Relaxed structures: Ge2STe

The amount of Bi in Ge2STe was varied, by putting it in place of one Te atom in cells of 28 and 16 atoms. In each cell the atoms and the lattice relaxed.

Bi substituting for Te in Ge2STe (R3m), 14.3% Bi, relaxed in PBEsol (GPAW):
{"group": "R3", "cell": {"a": 10.464, "c": 19.956}, "sites": [["Bi", "3a", 0, 0, 0.7582], ["Ge", "3a", 0, 0, 0.5069], ["Ge", "3a", 0, 0, 0.9896], ["Ge", "9b", 0.0461, 0.2378, 0.1748], ["Ge", "9b", 0.0468, 0.233, 0.6567], ["Ge", "9b", 0.1414, 0.7122, 0.5076], ["Ge", "9b", 0.1439, 0.7155, 0.9913], ["S", "3a", 0, 0, 0.263], ["S", "9b", 0.0531, 0.2396, 0.9294], ["S", "9b", 0.1454, 0.7147, 0.2618], ["Te", "9b", 0.0474, 0.2385, 0.4274], ["Te", "9b", 0.1421, 0.7129, 0.7609]]}

Bi substituting for Te in Ge2STe (R3m), 25% Bi, relaxed in PBEsol (GPAW):
{"group": "R3m", "cell": {"a": 7.936, "c": 19.574}, "sites": [["Bi", "3a", 0, 0, 0.2425], ["Ge", "3a", 0, 0, 0.0085], ["Ge", "3a", 0, 0, 0.491], ["Ge", "9b", 0.0001, 0.5, 0.4906], ["Ge", "9b", 0.004, 0.502, 0.0082], ["S", "3a", 0, 0, 0.7396], ["S", "9b", 0.0011, 0.5006, 0.7391], ["Te", "9b", 0.1669, 0.3338, 0.5736]]}
